Relaxed structures from a DFT study of vanadium (V, which isn't a vacancy) on Si's site in SiO2 (P3221)

They can include metastable forms and reference structures, such as a clean host or a free molecule. Learned potentials proposed many of the starting structures, and made any amorphous part.

A periodic cell (O48Si23V, charge -3, net moment 2 μB), relaxed in DD-RSH-CAM:
72
Lattice="-4.9196 -8.521 0 -9.8392 0 0 0 0 -10.8317" pbc="T T T"
Si -8.662 -6.404 -10.7
Si -6.123 -1.53 -10.469
O -9.532 -1.922 -10.302
O -12.042 -6.283 -10.232
O -7.226 -6.104 -10.056
O -4.522 -1.562 -10.094
O -4.732 -6.737 -9.761
O -7.137 -2.555 -9.69
O -2.159 -2.458 -9.712
O -9.633 -6.94 -9.606
O -6.475 -0.23 -9.4
Si -8.576 -2.337 -9.054
Si -11.192 -7.016 -8.977
Si -6.091 -6.46 -8.999
Si -3.561 -2.142 -9.01
O -9.062 -3.754 -8.479
O -4.125 -3.474 -8.347
O -6.483 -7.793 -8.223
O -10.931 -5.484 -8.08
O -8.719 -1.253 -7.951
O -5.936 -5.274 -7.949
O -3.341 -1.093 -7.826
V -12.467 -8.397 -7.42
Si -10.016 -4.439 -7.399
Si -5.055 -4.147 -7.244
Si -2.408 -0.031 -7.117
O -10.884 -3.311 -6.624
O -6.011 -3.089 -6.554
O -8.193 -7.495 -6.315
O -13.633 -7.348 -6.34
O -9.049 -5.049 -6.243
O -4.152 -4.768 -6.098
O -1.498 -0.8 -6.069
O -6.445 -0.58 -6.016
Si -10.948 -2.225 -5.478
Si -8.547 -6.269 -5.376
Si -3.73 -6.141 -5.385
Si -6.062 -1.948 -5.416
O -12.111 -5.862 -4.762
O -9.552 -2.092 -4.748
O -4.615 -1.872 -4.725
O -7.257 -5.845 -4.529
O -9.678 -6.736 -4.356
O -2.187 -2.625 -4.361
O -7.061 -2.496 -4.26
O -4.728 -6.341 -4.135
Si -11.091 -6.427 -3.696
Si -8.488 -2.313 -3.595
Si -3.551 -2.243 -3.618
Si -6.133 -6.175 -3.434
O -11.67 -7.734 -3.027
O -8.909 -3.609 -2.753
O -6.51 -7.561 -2.735
O -4.047 -3.452 -2.73
O -3.304 -0.966 -2.692
O -10.854 -5.326 -2.571
O -8.524 -1.048 -2.632
O -6.058 -5.023 -2.343
Si -12.516 -8.49 -1.903
Si -7.434 -8.449 -1.791
Si -9.948 -4.31 -1.758
Si -5.034 -4.019 -1.579
O -13.499 -7.456 -1.184
O -10.943 -3.22 -1.157
O -8.447 -7.497 -1.03
O -6.578 -0.661 -0.95
O -5.775 -2.909 -0.803
O -4.085 -4.945 -0.661
O -1.613 -0.715 -0.739
O -9.163 -5.074 -0.612
Si -13.476 -6.338 -0.03
Si -10.984 -2.074 -0.044

A periodic cell (O48Si23V, charge -2, net moment 1 μB), relaxed in DD-RSH-CAM:
72
Lattice="-4.9196 -8.521 0 -9.8392 0 0 0 0 -10.8317" pbc="T T T"
Si -13.453 -6.267 -10.8
Si -8.609 -6.313 -10.784
Si -6.098 -1.932 -10.781
O -9.6 -1.91 -10.234
O -12.061 -6.018 -10.117
O -7.181 -6.032 -10.115
O -4.667 -1.718 -10.118
O -7.164 -2.488 -9.752
O -9.644 -6.707 -9.692
O -4.722 -6.708 -9.744
O -2.252 -2.524 -9.739
Si -6.106 -6.452 -9.013
Si -8.593 -2.317 -9.037
Si -3.638 -2.21 -9.016
O -11.36 -8.293 -8.868
Si -11.129 -6.721 -8.948
O -9.032 -3.765 -8.49
O -6.55 -7.812 -8.32
O -4.156 -3.53 -8.305
O -10.818 -5.51 -7.867
O -5.977 -5.304 -7.915
O -8.662 -1.299 -7.881
O -3.43 -1.085 -7.917
V -12.481 -8.367 -7.331
Si -9.899 -4.375 -7.299
Si -5.089 -4.193 -7.189
Si -2.494 -0.021 -7.206
O -10.789 -3.253 -6.57
O -8.299 -7.466 -6.45
O -6.031 -3.093 -6.54
O -13.786 -7.397 -6.363
O -8.927 -4.961 -6.161
O -1.598 -0.769 -6.133
O -4.195 -4.818 -6.032
O -6.479 -0.553 -5.942
Si -10.928 -2.117 -5.468
Si -8.509 -6.291 -5.409
Si -3.747 -6.221 -5.382
Si -6.071 -1.946 -5.407
O -12.094 -6.02 -4.809
O -4.601 -1.885 -4.759
O -9.546 -1.851 -4.737
O -7.151 -6.008 -4.625
O -9.619 -6.731 -4.358
O -2.145 -2.555 -4.337
O -7.061 -2.479 -4.241
O -4.647 -6.477 -4.069
Si -11.046 -6.457 -3.708
Si -3.553 -2.271 -3.645
Si -8.489 -2.21 -3.609
Si -6.102 -6.367 -3.483
O -11.511 -7.751 -2.914
O -4.056 -3.561 -2.856
O -6.535 -7.737 -2.797
O -8.978 -3.518 -2.843
O -10.873 -5.281 -2.646
O -3.417 -1.064 -2.601
O -8.426 -1.013 -2.555
O -6.068 -5.208 -2.39
Si -12.425 -8.461 -1.823
Si -7.485 -8.518 -1.783
Si -9.958 -4.269 -1.839
Si -5.023 -4.189 -1.749
O -13.358 -7.4 -1.097
O -10.948 -3.235 -1.144
O -5.888 -3.06 -1.065
O -8.432 -7.487 -1.041
O -9.062 -5.014 -0.764
O -6.563 -0.65 -0.765
O -4.114 -4.922 -0.672
O -1.668 -0.75 -0.708
Si -11.032 -2.107 -0.022
